Computed properties of Ru3Ir2Si5 (C2/m)

Ru3Ir2Si5 was built from Co3Pt2Si5 (C2/m; itself made from CoSi by substitution) by replacing Pt by Ir, then replacing Co by Ru.

How was it computed?
We optimised the atoms and lattice with plane-wave r2SCAN in VASP, keeping the symmetry. For comparison we relaxed it with PBEsol (Quantum ESPRESSO).

Computing times, on virtual CPUs of a shared Intel Xeon server
Method | k-points | One run
r2SCAN (VASP) | 9×9×7 | not given
r2SCAN (GPAW) | 9×9×7 | 10 min on 8 CPUs
PBEsol (Quantum ESPRESSO) | 9×9×7 | not given
MS0 (VASP) | 9×9×7 | not given
One run is the wall time to compute the 10-atom cell from scratch, at fixed geometry with those k-points, plus any analysis of its bands, orbitals and charges, which differs between methods.

The density of states is a broadened average over interpolated bands, and can be 20% or more from the value at the Fermi level itself.

Where are the atoms?
The crystal is monoclinic (C2/m). Its primitive cell in extended XYZ format, in Å:
10
Lattice="-4.8178 2.0286 -4.5128 -4.8178 -2.0286 -4.5128 -1.9853 0 4.6941" pbc="T T T"
Si -2.59 0 3.224
Si -7.31 0 -5.008
Si -4.31 0 0.677
Si -9.03 0 -7.555
Si -5.81 0 -2.166
Ru -8.239 0 -2.487
Ru -3.382 0 -1.844
Ru -4.818 0 -4.513
Ir -9.77 0 -5.041
Ir -1.851 0 0.709

What does the calculation predict?
Property | r2SCAN | PBEsol
Formation energy (eV/atom) | −0.519 | −0.595
Volume per atom (Å³) | 12.81 | 12.71
Density of states at E_F (states/eV per atom) | 0.15 | 0.20

It has no band gap in r2SCAN. The machine-learned potential MACE-MPA-0 has no result, as it relaxes the parent to another structure.